Relaxed structures: Ti6IrPd

One point defect at a time was put into Ti6IrPd: Pd-on-Ti antisite; Pd vacancy. The perfect cell has 32 atoms. Its lattice was held, and the atoms relaxed.

Ti6IrPd (Pm-3), relaxed in r2SCAN+SOC:
{"group": "Pm-3", "cell": {"a": 5.015}, "sites": [["Ir", "1a", 0, 0, 0], ["Pd", "1b", 0.5, 0.5, 0.5], ["Ti", "6g", 0, 0.2478, 0.5]]}

A neutral Pd-on-Ti antisite in Ti6IrPd (Pm-3), 32-atom cell, relaxed in r2SCAN:
{"group": "Imm2", "cell": {"a": 10.035, "b": 10.035, "c": 10.035}, "sites": [["Ir", "4c", 0.2479, 0, 0.7518], ["Ir", "4c", 0.2485, 0.5, 0.7541], ["Pd", "2a", 0, 0, 0.1232], ["Pd", "4d", 0, 0.2497, 0.4989], ["Pd", "4d", 0, 0.2517, 0.9984], ["Ti", "2a", 0, 0, 0.3695], ["Ti", "2a", 0, 0, 0.6258], ["Ti", "2a", 0, 0, 0.8761], ["Ti", "2b", 0, 0.5, 0.1281], ["Ti", "2b", 0, 0.5, 0.3747], ["Ti", "2b", 0, 0.5, 0.6282], ["Ti", "2b", 0, 0.5, 0.8753], ["Ti", "8e", 0.1268, 0.2472, 0.75], ["Ti", "8e", 0.1269, 0.2489, 0.2483], ["Ti", "8e", 0.247, 0.1237, 0.499], ["Ti", "8e", 0.249, 0.1235, 0.0009]]}

A neutral Pd-on-Ti antisite in Ti6IrPd (Pm-3), 32-atom cell, relaxed in PBEsol:
{"group": "Imm2", "cell": {"a": 9.949, "b": 9.949, "c": 9.949}, "sites": [["Ir", "4c", 0.2483, 0.5, 0.7512], ["Ir", "4c", 0.2489, 0, 0.7538], ["Pd", "2b", 0, 0.5, 0.1237], ["Pd", "4d", 0, 0.2485, 0.9984], ["Pd", "4d", 0, 0.2501, 0.4991], ["Ti", "2a", 0, 0, 0.1281], ["Ti", "2a", 0, 0, 0.3748], ["Ti", "2a", 0, 0, 0.6273], ["Ti", "2a", 0, 0, 0.8756], ["Ti", "2b", 0, 0.5, 0.3711], ["Ti", "2b", 0, 0.5, 0.6259], ["Ti", "2b", 0, 0.5, 0.8756], ["Ti", "8e", 0.1264, 0.2518, 0.2485], ["Ti", "8e", 0.1265, 0.2515, 0.7499], ["Ti", "8e", 0.2476, 0.3759, 0.4995], ["Ti", "8e", 0.2486, 0.3763, 0.0003]]}

A neutral Pd-on-Ti antisite in Ti6IrPd (Pm-3), 32-atom cell, relaxed in r2SCAN+SOC:
{"group": "Imm2", "cell": {"a": 10.031, "b": 10.031, "c": 10.031}, "sites": [["Ir", "4c", 0.2481, 0, 0.7517], ["Ir", "4c", 0.2484, 0.5, 0.7541], ["Pd", "2a", 0, 0, 0.1233], ["Pd", "4d", 0, 0.2498, 0.4989], ["Pd", "4d", 0, 0.2517, 0.9985], ["Ti", "2a", 0, 0, 0.3697], ["Ti", "2a", 0, 0, 0.6258], ["Ti", "2a", 0, 0, 0.8759], ["Ti", "2b", 0, 0.5, 0.1278], ["Ti", "2b", 0, 0.5, 0.3748], ["Ti", "2b", 0, 0.5, 0.6282], ["Ti", "2b", 0, 0.5, 0.8755], ["Ti", "8e", 0.1266, 0.247, 0.75], ["Ti", "8e", 0.1268, 0.2488, 0.2483], ["Ti", "8e", 0.2469, 0.1238, 0.4989], ["Ti", "8e", 0.2487, 0.1235, 0.0009]]}

A neutral Pd vacancy in Ti6IrPd (Pm-3), 32-atom cell, relaxed in r2SCAN:
{"group": "Im-3", "cell": {"a": 10.035}, "sites": [["Ir", "8c", 0.25, 0.25, 0.25], ["Pd", "6b", 0, 0, 0.5], ["Ti", "24g", 0, 0.2519, 0.3714], ["Ti", "24g", 0, 0.2549, 0.1267]]}

A neutral Pd vacancy in Ti6IrPd (Pm-3), 32-atom cell, relaxed in PBEsol:
{"group": "Im-3", "cell": {"a": 9.949}, "sites": [["Ir", "8c", 0.25, 0.25, 0.25], ["Pd", "6b", 0, 0, 0.5], ["Ti", "24g", 0, 0.2517, 0.3722], ["Ti", "24g", 0, 0.254, 0.126]]}

A neutral Pd vacancy in Ti6IrPd (Pm-3), 32-atom cell, relaxed in r2SCAN+SOC:
{"group": "Im-3", "cell": {"a": 10.031}, "sites": [["Ir", "8c", 0.25, 0.25, 0.25], ["Pd", "6b", 0, 0, 0.5], ["Ti", "24g", 0, 0.2518, 0.3717], ["Ti", "24g", 0, 0.2548, 0.1266]]}
